Relaxed structures: HfTa2C3

One point defect at a time was put into HfTa2C3: C vacancy (next to 6 Ta); Ta-on-Hf antisite. The perfect cell has 24 atoms. Its lattice was held, and the atoms relaxed.

A neutral C vacancy (next to 6 Ta) in HfTa2C3 (P-3m1), 24-atom cell, relaxed in PBEsol (VASP):
{"group": "P-3m1", "cell": {"a": 6.355, "c": 7.777}, "sites": [["C", "2d", "1/3", "2/3", 0.8211], ["C", "3f", 0, 0.5, 0.5], ["C", "6i", 0.1659, 0.3318, 0.175], ["Hf", "1a", 0, 0, 0], ["Hf", "3e", 0, 0.5, 0], ["Ta", "2d", "1/3", "2/3", 0.3394], ["Ta", "6i", 0.1706, 0.3413, 0.665]]}

A neutral Ta-on-Hf antisite in HfTa2C3 (P-3m1), 24-atom cell, relaxed in PBEsol (VASP):
{"group": "P-3m1", "cell": {"a": 6.355, "c": 7.777}, "sites": [["C", "1b", 0, 0, 0.5], ["C", "2d", "1/3", "2/3", 0.826], ["C", "3f", 0, 0.5, 0.5], ["C", "6i", 0.1646, 0.3292, 0.1715], ["Hf", "3e", 0, 0.5, 0], ["Ta", "1a", 0, 0, 0], ["Ta", "2d", "1/3", "2/3", 0.3344], ["Ta", "6i", 0.1663, 0.3326, 0.6624]]}
